Relaxed structures: RhCoAl2

Films of RhCoAl2 with (110) faces were cut to different thicknesses. Each has the bulk's composition, and bare surfaces. The in-plane lattice was held at the bulk's, and all atoms relaxed.

The (110) surface of RhCoAl2 (P4/mmm), 4.2 Å film, spin-polarized, relaxed in PBE (VASP):
8
Lattice="5.8262 0 0 0 4.1588 0 0 0 15.0794" pbc="T T F"
Al 1.462 2.079 6.419
Al 4.364 2.079 6.419
Rh 0 0 6.517
Co 2.913 0 6.685
Co 2.913 2.079 8.395
Rh 0 2.079 8.563
Al 1.462 0 8.66
Al 4.364 0 8.66
